Relaxed structures: HfSe

The outermost plane of Se on both faces of a (11-20) film of HfSe was replaced by O or Te. The film has 10 atoms in its cell. They relaxed, at the in-plane lattice that an earlier step gave it.

A (11-20) film of HfSe, about 9 Å thick, relaxed in PBEsol (Quantum ESPRESSO):
10
Lattice="3.5915 0 0 0 6.0134 0 0 0 19.9534" pbc="T T F"
Se 1.796 5.095 6.256
Hf 0 3.229 6.862
Se 1.796 1.89 8.214
Hf 0 5.884 8.218
Hf 0 2.934 9.977
Se 1.796 4.96 9.977
Se 1.796 1.89 11.739
Hf 0 5.884 11.736
Hf 0 3.229 13.092
Se 1.796 5.095 13.697

A (11-20) film of HfSe, about 9 Å thick, with O for the outermost Se, relaxed in PBEsol (Quantum ESPRESSO):
10
Lattice="3.5915 0 0 0 6.0134 0 0 0 20.4008" pbc="T T F"
O 1.796 3.94 5.915
Hf 0 3.807 6.739
Se 1.796 2.124 8.333
Hf 0 0.11 8.625
Hf 0 3.062 10.2
Se 1.796 5.037 10.2
Hf 0 0.11 11.775
Se 1.796 2.124 12.067
Hf 0 3.807 13.662
O 1.796 3.94 14.486

A (11-20) film of HfSe, about 9 Å thick, with Te for the outermost Se, relaxed in PBEsol (Quantum ESPRESSO):
10
Lattice="3.5915 0 0 0 6.0134 0 0 0 20.4008" pbc="T T F"
Te 1.796 5.214 6.15
Hf 0 3.187 7.055
Se 1.796 1.868 8.448
Hf 0 5.864 8.443
Hf 0 2.896 10.2
Se 1.796 4.926 10.2
Se 1.796 1.868 11.953
Hf 0 5.864 11.958
Hf 0 3.187 13.345
Te 1.796 5.214 14.251
